Cubic Ta3NiGa2B from first principles

The starting structure is that of Ta3CoAl2C (Fd-3m), with Co replaced by Ni, C replaced by B, and Al replaced by Ga.

Method
VASP relaxed the atoms and the lattice in PBE, with PBE PAW potentials (B, Ni_pv, Ga_d, Ta_pv), a 520 eV cutoff, Gaussian smearing of 0.1 eV and 4×4×4 k-points along the computed cell's own vectors. The spins are collinear and spin–orbit coupling is left out, so no moment has an orbital part. An atom's moment is the part within a sphere round it, so the atoms' moments needn't add up to the cell's.

Computing times, on virtual CPUs of a shared Intel Xeon server
Method | k-points | Work | Runs | Total CPU time
PBE (VASP) | 4×4×4 | 1 cell of 28 atoms, relaxed | 5 | 4.7 h
A total includes any relaxation, mostly from another method's geometry, and further runs for band edges, spin states, other properties or references, whose cells and meshes can differ.

The PBE formation energy is against the pure elements, each relaxed by the same method, and has no fitted corrections. In a test on known compounds, such values lay typically 0.05 eV per atom from measured enthalpies, and over 0.18 in one case of ten. It doesn't show whether the crystal is stable against other compounds.

Structure
The crystal is cubic, Fd-3m (No. 227, origin choice 1), with a = 11.719 Å. These and the sites are of the conventional cell, and the computed one has 28 atoms.

Element | Site | Position | Spin moment in PBE (μB)
B | 16d | 0.1250, 0.1250, 0.6250 | 0.00
Ni | 16c | 0.1250, 0.1250, 0.1250 | 0.00
Ga | 32e | 0.1655, 0.1655, 0.3345 | 0.00
Ta | 48f | 0, 0, 0.3085 | 0.00

Results
Net spin moment of the 28-atom cell: PBE gives 0.00 μB
Formation energy: PBE gives −0.466 eV/atom
Volume: PBE gives 14.37 Å³ per atom

In PBE the state given has no atom with a moment of 0.1 μB or more, and no gap or one of under 0.1 eV. Its spins started with sizes of 1.5 μB on Ni. The crystal was first relaxed from a start with parallel spins, and two other patterns of signs were then tried at that geometry. Both ended with much the same moments as the first. An order that wasn't tried may lie lower. The relaxation kept the symmetry of the atoms and their starting spins. Any distortions of under 0.02 Å were then averaged out.